Hexagonal TaWMo2N4 from first principles

The starting structure is that of MoN (P6_3/mmc), with 1/4 of the Mo replaced by Ta and 1/4 of the Mo replaced by W in one ordered arrangement.

Method
The DFT code relaxed the cell in PBEsol, with the DFT code's soft PAW datasets, plane waves to 420 eV, Gaussian smearing of 0.1 eV. A copy was also relaxed with the machine-learned potential PET-OMat-S.

Computing times, on virtual CPUs of a shared Intel Xeon (Granite Rapids) server
Method | k-points | One run
PBEsol | 16×16×4 | 74 s on 1 CPU
r2SCAN | 16×16×4 | 63 s on 1 CPU
PET-OMat-S | n/a | under 1 s on 1 CPU
One run is the wall time to compute the 8-atom cell from scratch, at fixed geometry with those k-points, plus any analysis of its bands, orbitals and charges, which differs between methods.

The resistivity is only the part that phonons cause in a perfect, ordered crystal, by the Boltzmann equation with harmonic phonons and no thermal expansion. In tests, half of 39 compounds measured 1.2 to 2 times PBEsol's, in part from their defects. A third measured more, carbides often several times as much, and a few somewhat less. Spin-orbit coupling is left out, and can matter with Ta or W: in tests with Ta, W, Re, Ir and Pt, leaving it out put the resistivity 4 to 36% low. The mean over directions is the inverse of the mean conductivity, and is near a polycrystal's value.

Properties
Method | Formation energy (eV/atom) | Volume per atom (Å³) | Resistivity from phonons at 300 K (mean over directions), in μΩ cm | Bulk modulus (GPa)
PBEsol | −0.746 | 10.07 | 30.5 | 376
PET-OMat-S | −0.639 | 10.35 | n/a | 354

It has no band gap in PBEsol, and the states at the Fermi level are mainly Mo d.

Stability
At 0 K, PBEsol finds no imaginary vibration in a supercell of 144 atoms.

Structure
The crystal is hexagonal (P-6m2). Its primitive cell in JSON:
{"lattice_angstrom": [[2.8566, 0.0, 0.0], [-1.4283, 2.4739, 0.0], [0.0, 0.0, 11.3978]], "species": ["N", "N", "N", "N", "Mo", "Mo", "Ta", "W"], "fractional": [[0.3333, 0.6667, 0.1173], [0.6667, 0.3333, 0.3751], [0.6667, 0.3333, 0.6249], [0.3333, 0.6667, 0.8827], [0.0, 0.0, 0.2505], [0.0, 0.0, 0.7495], [0.0, 0.0, 0.5], [0.0, 0.0, 0.0]]}